Crystal record: RhAg4 (I4/m)

RhAg4 was modelled from CoCu4 (I4/m; itself made from Cu by substitution) by replacing Cu by Ag, then replacing Co by Rh.

Method
PBEsol: plane-wave DFT, gave the structure
SevenNet-0: machine-learned potential, relaxed for itself
r2SCAN: meta-GGA DFT, at the PBEsol geometry

Computing times, on virtual CPUs of a shared Intel Xeon (Granite Rapids) server
Method | k-points | One run
PBEsol | 7×7×5 | 3.2 min on 2 CPUs
r2SCAN | 7×7×5 | 2.1 min on 2 CPUs
SevenNet-0 | n/a | under 1 s on 1 CPU
One run is the wall time to compute the 10-atom cell from scratch, at fixed geometry with those k-points, plus any analysis of its bands, orbitals and charges, which differs between methods.

The density of states is a broadened average over interpolated bands, and can be 20% or more from the value at the Fermi level itself.

Structure
The crystal is tetragonal (I4/m). Its 10-atom cell in POSCAR format:
RhAg4
1.0
3.1471 -3.1471 -2.0128
-3.1471 -3.1471 2.0128
-6.2942 0 -4.0255
Rh Ag
2 8
Direct
0 0 0
0.5 0.5 0.5
0.4015 0.0028 0.8007
0.7975 0.9997 0.6011
0.7025 0.5003 0.8989
0.0985 0.4972 0.6993
0.9015 0.5028 0.3007
0.2975 0.4997 0.1011
0.2025 0.0003 0.3989
0.5985 0.9972 0.1993

Properties
Property | PBEsol | SevenNet-0 | r2SCAN
Formation energy (eV/atom) | 0.160 | 0.146 | n/a
Volume per atom (Å³) | 15.95 | 17.24 | n/a
Bulk modulus (GPa) | n/a | 103 | n/a
Density of states within 0.4 eV of E_F (states/eV per atom) | 0.57 | n/a | 0.48

It has no band gap in PBEsol, and the states at the Fermi level are mainly Rh d.

Stability
At 0 K, SevenNet-0 finds no imaginary vibration in a supercell of 80 atoms. In PBEsol it is unstable against its elements.